Relaxed structures: MgZn5Te6

In MgZn5Te6, every Mg atom was replaced by Be, Ca or Cd. Each began in the structure of MgZn5Te6, and the atoms and the lattice relaxed within its symmetry.

CaZn5Te6 (P3m1), unstable to distortion according to a learned potential, relaxed in PBEsol:
{"group": "P3m1", "cell": {"a": 4.339, "c": 22.017}, "sites": [["Ca", "1a", 0, 0, 0.504], ["Te", "1a", 0, 0, 0.1202], ["Te", "1a", 0, 0, 0.6444], ["Te", "1b", "1/3", "2/3", 0.2783], ["Te", "1b", "1/3", "2/3", 0.9616], ["Te", "1c", "2/3", "1/3", 0.4352], ["Te", "1c", "2/3", "1/3", 0.8038], ["Zn", "1a", 0, 0, 0.0004], ["Zn", "1b", "1/3", "2/3", 0.159], ["Zn", "1b", "1/3", "2/3", 0.8422], ["Zn", "1c", "2/3", "1/3", 0.3161], ["Zn", "1c", "2/3", "1/3", 0.6847]]}

CdZn5Te6 (P3m1), held on the lattice of MgZn5Te6, relaxed in r2SCAN:
{"group": "P3m1", "cell": {"a": 4.356, "c": 21.476}, "sites": [["Cd", "1a", 0, 0, 0.5027], ["Te", "1a", 0, 0, 0.1232], ["Te", "1a", 0, 0, 0.6337], ["Te", "1b", "1/3", "2/3", 0.2863], ["Te", "1b", "1/3", "2/3", 0.9595], ["Te", "1c", "2/3", "1/3", 0.4486], ["Te", "1c", "2/3", "1/3", 0.7966], ["Zn", "1a", 0, 0, 0.9998], ["Zn", "1b", "1/3", "2/3", 0.1634], ["Zn", "1b", "1/3", "2/3", 0.8366], ["Zn", "1c", "2/3", "1/3", 0.326], ["Zn", "1c", "2/3", "1/3", 0.6737]]}

CdZn5Te6 (P3m1), held on the lattice of MgZn5Te6, relaxed in PBEsol:
{"group": "P3m1", "cell": {"a": 4.322, "c": 21.335}, "sites": [["Cd", "1a", 0, 0, 0.5028], ["Te", "1a", 0, 0, 0.1232], ["Te", "1a", 0, 0, 0.6335], ["Te", "1b", "1/3", "2/3", 0.2864], ["Te", "1b", "1/3", "2/3", 0.9594], ["Te", "1c", "2/3", "1/3", 0.4488], ["Te", "1c", "2/3", "1/3", 0.7965], ["Zn", "1a", 0, 0, 0.9998], ["Zn", "1b", "1/3", "2/3", 0.1635], ["Zn", "1b", "1/3", "2/3", 0.8365], ["Zn", "1c", "2/3", "1/3", 0.3262], ["Zn", "1c", "2/3", "1/3", 0.6735]]}
